Relaxed structures: RhCu7

One point defect at a time was put into RhCu7: Cu-on-Rh antisite; N interstitial. The perfect cell has 32 atoms. Its lattice was held, and the atoms relaxed.

RhCu7 (Fm-3m), relaxed in r2SCAN+SOC:
{"group": "Fm-3m", "cell": {"a": 7.232}, "sites": [["Cu", "4b", 0, 0, 0.5], ["Cu", "24d", 0, 0.25, 0.25], ["Rh", "4a", 0, 0, 0]]}

A neutral Cu-on-Rh antisite in RhCu7 (Fm-3m), 32-atom cell, relaxed in r2SCAN:
{"group": "Pm-3m", "cell": {"a": 7.233}, "sites": [["Cu", "1a", 0, 0, 0], ["Cu", "1b", 0.5, 0.5, 0.5], ["Cu", "3d", 0, 0, 0.5], ["Cu", "12i", 0, 0.2477, 0.2477], ["Cu", "12j", 0.2494, 0.2494, 0.5], ["Rh", "3c", 0, 0.5, 0.5]]}

A neutral Cu-on-Rh antisite in RhCu7 (Fm-3m), 32-atom cell, relaxed in PBEsol:
{"group": "Pm-3m", "cell": {"a": 7.204}, "sites": [["Cu", "1a", 0, 0, 0], ["Cu", "1b", 0.5, 0.5, 0.5], ["Cu", "3d", 0, 0, 0.5], ["Cu", "12i", 0, 0.2478, 0.2478], ["Cu", "12j", 0.2494, 0.2494, 0.5], ["Rh", "3c", 0, 0.5, 0.5]]}

A neutral Cu-on-Rh antisite in RhCu7 (Fm-3m), 32-atom cell, relaxed in r2SCAN+SOC:
{"group": "Pm-3m", "cell": {"a": 7.232}, "sites": [["Cu", "1a", 0, 0, 0], ["Cu", "1b", 0.5, 0.5, 0.5], ["Cu", "3d", 0, 0, 0.5], ["Cu", "12i", 0, 0.2477, 0.2477], ["Cu", "12j", 0.2494, 0.2494, 0.5], ["Rh", "3c", 0, 0.5, 0.5]]}

A neutral N interstitial in RhCu7 (Fm-3m), 32-atom cell, relaxed in r2SCAN:
{"group": "P4mm", "cell": {"a": 7.233, "c": 7.233}, "sites": [["Cu", "1a", 0, 0, 0.4994], ["Cu", "1b", 0.5, 0.5, 0.4804], ["Cu", "2c", 0, 0.5, 0.0035], ["Cu", "4d", 0.2462, 0.2462, 0.4968], ["Cu", "4d", 0.2468, 0.2468, 0.005], ["Cu", "4e", 0, 0.2472, 0.7494], ["Cu", "4e", 0, 0.2487, 0.2504], ["Cu", "4f", 0.2338, 0.5, 0.7516], ["Cu", "4f", 0.2466, 0.5, 0.2497], ["N", "1b", 0.5, 0.5, 0.7474], ["Rh", "1a", 0, 0, 0.0002], ["Rh", "1b", 0.5, 0.5, 0.0107], ["Rh", "2c", 0, 0.5, 0.4965]]}

A neutral N interstitial in RhCu7 (Fm-3m), 32-atom cell, relaxed in PBEsol:
{"group": "P4mm", "cell": {"a": 7.204, "c": 7.204}, "sites": [["Cu", "1a", 0, 0, 0.4993], ["Cu", "1b", 0.5, 0.5, 0.4814], ["Cu", "2c", 0, 0.5, 0.0034], ["Cu", "4d", 0.2466, 0.2466, 0.4972], ["Cu", "4d", 0.2469, 0.2469, 0.0047], ["Cu", "4e", 0, 0.2472, 0.7493], ["Cu", "4e", 0, 0.2487, 0.2505], ["Cu", "4f", 0.2342, 0.5, 0.7514], ["Cu", "4f", 0.2467, 0.5, 0.2497], ["N", "1b", 0.5, 0.5, 0.7476], ["Rh", "1a", 0, 0, 0.0002], ["Rh", "1b", 0.5, 0.5, 0.0101], ["Rh", "2c", 0, 0.5, 0.4966]]}

A neutral N interstitial in RhCu7 (Fm-3m), 32-atom cell, relaxed in r2SCAN+SOC:
{"group": "P4mm", "cell": {"a": 7.232, "c": 7.232}, "sites": [["Cu", "1a", 0, 0, 0.4993], ["Cu", "1b", 0.5, 0.5, 0.4805], ["Cu", "2c", 0, 0.5, 0.0035], ["Cu", "4d", 0.2461, 0.2461, 0.4967], ["Cu", "4d", 0.2467, 0.2467, 0.0051], ["Cu", "4e", 0, 0.2471, 0.7494], ["Cu", "4e", 0, 0.2487, 0.2504], ["Cu", "4f", 0.2338, 0.5, 0.7516], ["Cu", "4f", 0.2465, 0.5, 0.2497], ["N", "1b", 0.5, 0.5, 0.7476], ["Rh", "1a", 0, 0, 0.0001], ["Rh", "1b", 0.5, 0.5, 0.0108], ["Rh", "2c", 0, 0.5, 0.4965]]}
